Sr2PdCd (P4/mmm)

Sr2PdCd was built from Sr2PdAg (P21/m) by relaxing it anew from a structure of space group P4/mmm, then replacing Ag by Cd.

Method
The geometry is from r2SCAN (VASP, 520 eV cutoff) under symmetry constraints. Values from the hybrid HSE06 (VASP) and PBEsol (VASP) follow a separate relaxation.

Computing times, on virtual CPUs of a shared Intel Xeon server
Method | k-points | One run
r2SCAN (VASP) | 10×10×5 | not given
r2SCAN (GPAW) | 10×10×5 | 3 min on 4 CPUs
PBEsol (VASP) | 10×10×5 | not given
SCAN (VASP) | 10×10×5 | not given
OFR2 (VASP) | 10×10×5 | not given
HSE06 (VASP) | 8×8×4 | not given
RPA@r2SCAN (VASP) | n/a | not given
One run is the wall time to compute the 4-atom cell from scratch, at fixed geometry with those k-points, plus any analysis of its bands, orbitals and charges, which differs between methods. HSE06 (VASP) takes its exact exchange from every second k-point along each axis. The RPA's time for a cell covers about twenty starts of its program, on the primitive cell and several k-meshes, which count as one run.

The Fermi velocity is from interpolated bands, which at times puts it 10 to 20% too low. HSE06 tends to make a metal's bands too wide and its moments too large, so a GGA is often nearer to measurement. The density of states is a broadened average over interpolated bands, and can be 20% or more from the value at the Fermi level itself.

Structure
The crystal is tetragonal (P4/mmm). Its primitive cell in POSCAR format:
Sr2PdCd
1.0
3.8241 0 0
0 3.8241 0
0 0 7.91
Sr Pd Cd
2 1 1
Direct
0 0 0.227
0 0 0.773
0.5 0.5 0
0.5 0.5 0.5

Properties
Formation energy (eV/atom): r2SCAN gives −0.433, HSE06 gives −0.465, PBEsol gives −0.385
Volume per atom (Å³): r2SCAN gives 28.92, HSE06 gives 29.68, PBEsol gives 27.72
Density of states at E_F (states/eV per atom): r2SCAN gives 0.55, HSE06 gives 0.42, PBEsol gives 0.58
Highest phonon at Γ (cm⁻¹): PBEsol gives 137
Mean Fermi velocity (10⁵ m/s): r2SCAN gives 5.7, HSE06 gives 7.8, PBEsol gives 5.3

It has no band gap in r2SCAN. It has none in HSE06 either. With 13×13×7 k-points in place of 10×10×5, r2SCAN gives a mean Fermi velocity of 6.2 × 10⁵ m/s. Local-orbital vdW-DF2 in the program SIESTA disagrees on the formation energy, giving −0.703 eV/atom.

Stability
At 0 K, PBEsol finds no imaginary vibration at the zone centre. The RPA's numerical error is about 5 meV per atom in a crystal with a clear gap and 15 in one without, or at times three times that, so it doesn't resolve smaller differences. In RPA@r2SCAN (VASP), at the r2SCAN geometry, this crystal's formation energy from the elements is −0.404 eV/atom.